Computed properties of P8SeS3 (P1)

P8SeS3 was built from P2Se (C2/m) by replacing 75% of the Se by S in an ordered pattern.

Method
The DFT code relaxed the cell in r2SCAN+D3(BJ), with the DFT code's soft PAW datasets, plane waves to 500 eV, Gaussian smearing of 0.1 eV. A copy was also relaxed with the hybrid HSE06+D3(BJ) and rVV10.

Computing times, on virtual CPUs of a shared AMD EPYC server
Method | k-points | One run
r2SCAN+D3(BJ) | 6×6×4 | 3.2 min on 1 CPU
rVV10 | 6×6×4 | 2 min on 1 CPU
r2SCAN+D4+SOC | 6×6×4 | 2.2 min on 4 CPUs
HSE06+D3(BJ) | 3×3×2 | 79 s on 1 CPU
One run is the wall time to compute the 12-atom cell from scratch, at fixed geometry with those k-points, plus any analysis of its bands, orbitals and charges, which differs between methods. Semilocal runs correct the energies, forces and stresses of HSE06+D3(BJ) for a coarse k-mesh, and a single run's time leaves them out.

The formation energy's elemental references include orthorhombic P and the S8 molecule. HSE06+D3(BJ): In tests on layered crystals, this functional made a layer's own lattice about 1% too small, and put the layers about 3% too close. The HSE06+D3(BJ) k-mesh is coarse, which can put its gap about 0.05 eV off.

Structure
data_P8SeS3
_symmetry_space_group_name_H-M 'P1'
_symmetry_Int_Tables_number 1
_cell_length_a 5.67
_cell_length_b 6.417
_cell_length_c 7.925
_cell_angle_alpha 101.67
_cell_angle_beta 93.84
_cell_angle_gamma 106.44
loop_
_atom_site_label
_atom_site_fract_x
_atom_site_fract_y
_atom_site_fract_z
P1 0.0971 0.0763 0.2031
P2 0.0985 0.5747 0.2049
P3 0.9071 0.9312 0.7938
P4 0.9075 0.4194 0.7945
P5 0.143 0.1583 0.4949
P6 0.1427 0.6612 0.4975
P7 0.8567 0.8398 0.5011
P8 0.8595 0.3399 0.5016
S1 0.3532 0.8816 0.1715
S2 0.3585 0.3837 0.1773
S3 0.649 0.1187 0.8255
Se1 0.6273 0.6152 0.8343

Properties
Method | Band gap (eV) | Formation energy (eV/atom) | Volume per atom (Å³) | Bulk modulus (GPa)
r2SCAN+D3(BJ) | 0.58 | −0.050 | 22.37 | n/a
HSE06+D3(BJ) | 0.72 | −0.046 | 20.67 | n/a
rVV10 | 0.26 | −0.055 | 22.97 | 24

In r2SCAN+D3(BJ) the gap is direct in this ordered cell; the valence edge is mainly P p and S p; the conduction edge is mainly P p.

Stability
At 0 K, r2SCAN+D3(BJ) finds no imaginary vibration at the zone centre.